Relaxed structures: SrMgPdZn

In SrMgPdZn, one Sr atom in 13 was replaced by K or Ca. All runs used one cell of 52 atoms, in which the atoms and the lattice relaxed.

SrMgPdZn (R3m), relaxed in HSE06:
{"group": "R3m", "cell": {"a": 4.607, "c": 16.35}, "sites": [["Mg", "3a", 0, 0, 0.5121], ["Pd", "3a", 0, 0, 0.1884], ["Sr", "3a", 0, 0, 0.0003], ["Zn", "3a", 0, 0, 0.8053]]}

SrMgPdZn (R3m), relaxed in HSE12s:
{"group": "R3m", "cell": {"a": 4.61, "c": 16.4}, "sites": [["Mg", "3a", 0, 0, 0.4873], ["Pd", "3a", 0, 0, 0.8119], ["Sr", "3a", 0, 0, 0.9996], ["Zn", "3a", 0, 0, 0.1951]]}

K substituting for Sr in SrMgPdZn (R3m), 1 in 13, relaxed in r2SCAN:
{"group": "R3", "cell": {"a": 16.478, "c": 16.348}, "sites": [["K", "3a", 0, 0, 0.9973], ["Mg", "3a", 0, 0, 0.4897], ["Mg", "9b", 0.0262, 0.5906, 0.1552], ["Mg", "9b", 0.0512, 0.1789, 0.8198], ["Mg", "9b", 0.1025, 0.3597, 0.1562], ["Mg", "9b", 0.1793, 0.1279, 0.1582], ["Pd", "3a", 0, 0, 0.8009], ["Pd", "9b", 0.0255, 0.5895, 0.4777], ["Pd", "9b", 0.0518, 0.1815, 0.1509], ["Pd", "9b", 0.1033, 0.3594, 0.4796], ["Pd", "9b", 0.1793, 0.1278, 0.4768], ["Sr", "9b", 0.0258, 0.59, 0.6666], ["Sr", "9b", 0.0513, 0.1797, 0.3347], ["Sr", "9b", 0.103, 0.3594, 0.6671], ["Sr", "9b", 0.179, 0.1277, 0.6644], ["Zn", "3a", 0, 0, 0.1937], ["Zn", "9b", 0.0258, 0.5896, 0.8606], ["Zn", "9b", 0.0519, 0.18, 0.5277], ["Zn", "9b", 0.1019, 0.358, 0.8616], ["Zn", "9b", 0.1803, 0.1288, 0.8558]]}

K substituting for Sr in SrMgPdZn (R3m), 1 in 13, relaxed in PBEsol:
{"group": "R3", "cell": {"a": 16.387, "c": 16.052}, "sites": [["K", "3a", 0, 0, 0.0025], ["Mg", "3a", 0, 0, 0.5098], ["Mg", "9b", 0.0264, 0.4359, 0.1774], ["Mg", "9b", 0.0513, 0.8722, 0.8426], ["Mg", "9b", 0.1022, 0.7428, 0.1784], ["Mg", "9b", 0.179, 0.0512, 0.1809], ["Pd", "3a", 0, 0, 0.2001], ["Pd", "9b", 0.026, 0.4365, 0.8551], ["Pd", "9b", 0.0515, 0.8721, 0.5241], ["Pd", "9b", 0.1026, 0.7439, 0.8567], ["Pd", "9b", 0.1815, 0.0518, 0.8504], ["Sr", "9b", 0.0263, 0.4363, 0.6662], ["Sr", "9b", 0.0514, 0.872, 0.3353], ["Sr", "9b", 0.1025, 0.7434, 0.6667], ["Sr", "9b", 0.1794, 0.0511, 0.6651], ["Zn", "3a", 0, 0, 0.8049], ["Zn", "9b", 0.0248, 0.4354, 0.4705], ["Zn", "9b", 0.0513, 0.8714, 0.1426], ["Zn", "9b", 0.1028, 0.7437, 0.4714], ["Zn", "9b", 0.18, 0.0519, 0.4708]]}

K substituting for Sr in SrMgPdZn (R3m), 1 in 13, relaxed in HSE06:
{"group": "R3", "cell": {"a": 16.608, "c": 16.471}, "sites": [["K", "3a", 0, 0, 0.9975], ["Mg", "3a", 0, 0, 0.4887], ["Mg", "9b", 0.0261, 0.5906, 0.1541], ["Mg", "9b", 0.0513, 0.1791, 0.818], ["Mg", "9b", 0.1024, 0.3596, 0.1547], ["Mg", "9b", 0.1793, 0.128, 0.1571], ["Pd", "3a", 0, 0, 0.8007], ["Pd", "9b", 0.0256, 0.5895, 0.4785], ["Pd", "9b", 0.0517, 0.1814, 0.1512], ["Pd", "9b", 0.1032, 0.3594, 0.4802], ["Pd", "9b", 0.1793, 0.1278, 0.4775], ["Sr", "9b", 0.0258, 0.5902, 0.6667], ["Sr", "9b", 0.0512, 0.1797, 0.3347], ["Sr", "9b", 0.103, 0.3595, 0.6672], ["Sr", "9b", 0.1793, 0.1279, 0.6646], ["Zn", "3a", 0, 0, 0.1945], ["Zn", "9b", 0.0257, 0.5895, 0.8612], ["Zn", "9b", 0.0519, 0.1801, 0.5284], ["Zn", "9b", 0.1019, 0.358, 0.8623], ["Zn", "9b", 0.18, 0.1286, 0.8567]]}

K substituting for Sr in SrMgPdZn (R3m), 1 in 13, relaxed in HSE12s:
{"group": "R3", "cell": {"a": 16.62, "c": 16.522}, "sites": [["K", "3a", 0, 0, 0.0024], ["Mg", "3a", 0, 0, 0.5119], ["Mg", "9b", 0.0262, 0.4357, 0.1792], ["Mg", "9b", 0.0513, 0.872, 0.8435], ["Mg", "9b", 0.1023, 0.7428, 0.1798], ["Mg", "9b", 0.1791, 0.0513, 0.1826], ["Pd", "3a", 0, 0, 0.1987], ["Pd", "9b", 0.0261, 0.4366, 0.853], ["Pd", "9b", 0.0515, 0.8722, 0.5222], ["Pd", "9b", 0.1027, 0.7438, 0.8546], ["Pd", "9b", 0.1813, 0.0517, 0.8487], ["Sr", "9b", 0.0262, 0.4364, 0.6664], ["Sr", "9b", 0.0514, 0.8721, 0.3355], ["Sr", "9b", 0.1022, 0.7431, 0.6668], ["Sr", "9b", 0.1798, 0.0513, 0.6655], ["Zn", "3a", 0, 0, 0.8049], ["Zn", "9b", 0.0247, 0.4353, 0.4706], ["Zn", "9b", 0.0514, 0.8714, 0.1427], ["Zn", "9b", 0.1029, 0.7439, 0.4716], ["Zn", "9b", 0.1801, 0.0518, 0.4711]]}

Ca substituting for Sr in SrMgPdZn (R3m), 1 in 13, relaxed in r2SCAN:
{"group": "R3", "cell": {"a": 16.472, "c": 16.149}, "sites": [["Ca", "3a", 0, 0, 0.9998], ["Mg", "3a", 0, 0, 0.5101], ["Mg", "9b", 0.0256, 0.4361, 0.1775], ["Mg", "9b", 0.051, 0.8721, 0.8488], ["Mg", "9b", 0.1025, 0.7442, 0.1769], ["Mg", "9b", 0.1797, 0.0512, 0.1748], ["Pd", "3a", 0, 0, 0.18], ["Pd", "9b", 0.0256, 0.4357, 0.8561], ["Pd", "9b", 0.0508, 0.8714, 0.5216], ["Pd", "9b", 0.1027, 0.7438, 0.8561], ["Pd", "9b", 0.1793, 0.0512, 0.8587], ["Sr", "9b", 0.0253, 0.4351, 0.6671], ["Sr", "9b", 0.051, 0.8713, 0.3321], ["Sr", "9b", 0.103, 0.7447, 0.6674], ["Sr", "9b", 0.1783, 0.0512, 0.6683], ["Zn", "3a", 0, 0, 0.8106], ["Zn", "9b", 0.0268, 0.4367, 0.4728], ["Zn", "9b", 0.0508, 0.8726, 0.1361], ["Zn", "9b", 0.1025, 0.7431, 0.4728], ["Zn", "9b", 0.1794, 0.051, 0.4726]]}

Ca substituting for Sr in SrMgPdZn (R3m), 1 in 13, relaxed in PBEsol:
{"group": "R3", "cell": {"a": 16.379, "c": 15.853}, "sites": [["Ca", "3a", 0, 0, 0], ["Mg", "3a", 0, 0, 0.4896], ["Mg", "9b", 0.025, 0.5892, 0.1564], ["Mg", "9b", 0.0512, 0.1797, 0.8252], ["Mg", "9b", 0.1028, 0.359, 0.1556], ["Mg", "9b", 0.179, 0.128, 0.1503], ["Pd", "3a", 0, 0, 0.8181], ["Pd", "9b", 0.0257, 0.5896, 0.4761], ["Pd", "9b", 0.0511, 0.1793, 0.1402], ["Pd", "9b", 0.1024, 0.3589, 0.476], ["Pd", "9b", 0.1794, 0.1286, 0.4772], ["Sr", "9b", 0.0244, 0.5885, 0.6661], ["Sr", "9b", 0.0512, 0.1781, 0.3319], ["Sr", "9b", 0.1013, 0.3581, 0.6663], ["Sr", "9b", 0.1795, 0.1285, 0.6682], ["Zn", "3a", 0, 0, 0.1908], ["Zn", "9b", 0.0262, 0.5902, 0.8619], ["Zn", "9b", 0.051, 0.1794, 0.5288], ["Zn", "9b", 0.1035, 0.3603, 0.8619], ["Zn", "9b", 0.1784, 0.1275, 0.8655]]}

Ca substituting for Sr in SrMgPdZn (R3m), 1 in 13, relaxed in HSE06:
{"group": "R3", "cell": {"a": 16.599, "c": 16.27}, "sites": [["Ca", "3a", 0, 0, 0.0001], ["Mg", "3a", 0, 0, 0.4885], ["Mg", "9b", 0.0249, 0.5891, 0.1554], ["Mg", "9b", 0.0512, 0.1797, 0.8236], ["Mg", "9b", 0.1028, 0.3589, 0.1551], ["Mg", "9b", 0.1789, 0.1279, 0.1503], ["Pd", "3a", 0, 0, 0.8197], ["Pd", "9b", 0.0255, 0.5895, 0.4778], ["Pd", "9b", 0.0512, 0.1793, 0.1421], ["Pd", "9b", 0.1023, 0.3589, 0.4777], ["Pd", "9b", 0.1795, 0.1287, 0.4789], ["Sr", "9b", 0.0251, 0.5887, 0.666], ["Sr", "9b", 0.0511, 0.1782, 0.332], ["Sr", "9b", 0.1018, 0.3588, 0.6662], ["Sr", "9b", 0.1796, 0.1286, 0.6679], ["Zn", "3a", 0, 0, 0.1905], ["Zn", "9b", 0.0261, 0.5904, 0.8611], ["Zn", "9b", 0.051, 0.1794, 0.528], ["Zn", "9b", 0.1034, 0.3601, 0.861], ["Zn", "9b", 0.1781, 0.1273, 0.8643]]}

Ca substituting for Sr in SrMgPdZn (R3m), 1 in 13, relaxed in HSE12s:
{"group": "R3", "cell": {"a": 16.613, "c": 16.319}, "sites": [["Ca", "3a", 0, 0, 0.9997], ["Mg", "3a", 0, 0, 0.4882], ["Mg", "9b", 0.0249, 0.5891, 0.1548], ["Mg", "9b", 0.0512, 0.1797, 0.823], ["Mg", "9b", 0.1028, 0.359, 0.1545], ["Mg", "9b", 0.1789, 0.1279, 0.1497], ["Pd", "3a", 0, 0, 0.8196], ["Pd", "9b", 0.0255, 0.5895, 0.478], ["Pd", "9b", 0.0512, 0.1793, 0.1424], ["Pd", "9b", 0.1024, 0.3589, 0.478], ["Pd", "9b", 0.1795, 0.1287, 0.4792], ["Sr", "9b", 0.025, 0.5887, 0.6659], ["Sr", "9b", 0.0511, 0.1782, 0.3318], ["Sr", "9b", 0.1017, 0.3588, 0.6661], ["Sr", "9b", 0.1796, 0.1286, 0.6677], ["Zn", "3a", 0, 0, 0.1909], ["Zn", "9b", 0.0262, 0.5904, 0.8617], ["Zn", "9b", 0.0511, 0.1794, 0.5285], ["Zn", "9b", 0.1034, 0.3601, 0.8615], ["Zn", "9b", 0.1781, 0.1273, 0.8648]]}
